Relaxed structures: TiCo2Mn

Shear strain was applied to TiCo2Mn between [110] and [001]. The strain is the decrease of the right angle between them, in hundredths of a radian. Only the atoms relaxed in the strained cells.

TiCo2Mn (Fm-3m), spin-polarized, relaxed in rSCAN (GPAW) (doubtful):
{"group": "Fm-3m", "cell": {"a": 5.847}, "sites": [["Co", "8c", 0.25, 0.25, 0.25], ["Mn", "4a", 0, 0, 0], ["Ti", "4b", 0, 0, 0.5]]}

TiCo2Mn (Fm-3m), +1.2% shear strain between [110] and [001], spin-polarized, relaxed in PBE (VASP):
{"group": "C2/m", "cell": {"a": 7.11, "b": 4.129, "c": 4.129, "beta": 124.81}, "sites": [["Co", "4i", 0.25, 0.5, 0.2501], ["Mn", "2a", 0, 0, 0], ["Ti", "2d", 0, 0.5, 0.5]]}

TiCo2Mn (Fm-3m), +2.4% shear strain between [110] and [001], spin-polarized, relaxed in PBE (VASP):
{"group": "C2/m", "cell": {"a": 7.07, "b": 4.129, "c": 4.129, "beta": 124.35}, "sites": [["Co", "4i", 0.25, 0.5, 0.2501], ["Mn", "2a", 0, 0, 0], ["Ti", "2d", 0, 0.5, 0.5]]}

TiCo2Mn (Fm-3m), +3.6% shear strain between [110] and [001], spin-polarized, relaxed in PBE (VASP):
{"group": "C2/m", "cell": {"a": 7.03, "b": 4.129, "c": 4.129, "beta": 123.88}, "sites": [["Co", "4i", 0.25, 0.5, 0.2502], ["Mn", "2a", 0, 0, 0], ["Ti", "2d", 0, 0.5, 0.5]]}

TiCo2Mn (Fm-3m), +3.6% shear strain between [110] and [001], spin-polarized, relaxed in rSCAN (GPAW) (doubtful):
{"group": "C2/m", "cell": {"a": 7.035, "b": 4.132, "c": 4.133, "beta": 123.88}, "sites": [["Co", "4i", 0.25, 0.5, 0.2502], ["Mn", "2a", 0, 0, 0], ["Ti", "2d", 0, 0.5, 0.5]]}
